EuMn6Ga2Sn4 (P6/mmm)

The starting structure is that of TmMn6Ga2Sn4 (P6/mmm), with Tm replaced by Eu.

VASP relaxed the atoms and the lattice in PBE+U, with PBE PAW potentials (Mn_pv, Ga_d, Sn_d, Eu), a 520 eV cutoff, Gaussian smearing of 0.1 eV, U = 6 eV on Eu f and 6×6×3 k-points along the computed cell's own vectors. The spins are collinear and spin–orbit coupling is left out, so no moment has an orbital part. An atom's moment is the part within a sphere round it, so the atoms' moments needn't add up to the cell's. In a test, such moments on V to Ni lay typically 0.2 to 0.4 μB from measured ordered moments. In a test, a search of spin orders like the one below ended with antiparallel spins for three in four known antiferromagnets, and with parallel ones for seven in eight ferromagnets.

Computing times, on virtual CPUs of a shared server
Method | k-points | Work | Runs | Total CPU time
PBE+U (VASP) | 6×6×3 | 1 cell of 13 atoms, relaxed | 5 | 7.8 h
A total includes any relaxation, mostly from another method's geometry, and further runs for band edges, spin states, other properties or references, whose cells and meshes can differ.

The PBE+U formation energy is against the pure elements, each relaxed by the same method, and has no fitted corrections. In a test on known compounds, such values lay typically 0.05 eV per atom from measured enthalpies, and over 0.18 in one case of ten. It doesn't show whether the crystal is stable against other compounds.

Net spin moment of the 13-atom cell: PBE+U gives 7.80 μB
Formation energy: PBE+U gives −0.069 eV/atom
Volume: PBE+U gives 17.46 Å³ per atom

In PBE+U the state given has antiparallel spins that don't cancel, and no gap or one of under 0.1 eV. Its spins started with sizes of 4 μB on Mn and 7 μB on Eu. The crystal was first relaxed from a start with the spin of Eu opposed to those of the 3d metals, and two other patterns of signs were then tried at that geometry. The first state is the one given. The nearest other had parallel spins, with a net moment of 21.90 μB for this cell, and lay 27 meV per atom of Eu or Mn above it. An order that wasn't tried may lie lower. The relaxation kept the symmetry of the atoms and their starting spins. Any distortions of under 0.02 Å were then averaged out.

The crystal is hexagonal (P6/mmm). Its 13-atom cell in POSCAR format:
EuMn6Ga2Sn4
1.0
5.4235 0 0
-2.7118 4.6969 0
0 0 8.9107
Mn Ga Sn Eu
6 2 4 1
Direct
0 0.5 0.7621
0.5 0 0.2379
0.5 0.5 0.2379
0.5 0.5 0.7621
0.5 0 0.7621
0 0.5 0.2379
0.3333 0.6667 0
0.6667 0.3333 0
0 0 0.665
0 0 0.335
0.6667 0.3333 0.5
0.3333 0.6667 0.5
0 0 0

Spin moments in μB, in the same order of atoms:
PBE+U: 2.61 2.61 2.61 2.61 2.61 2.61 −0.14 −0.14 −0.15 −0.15 −0.13 −0.13 −6.74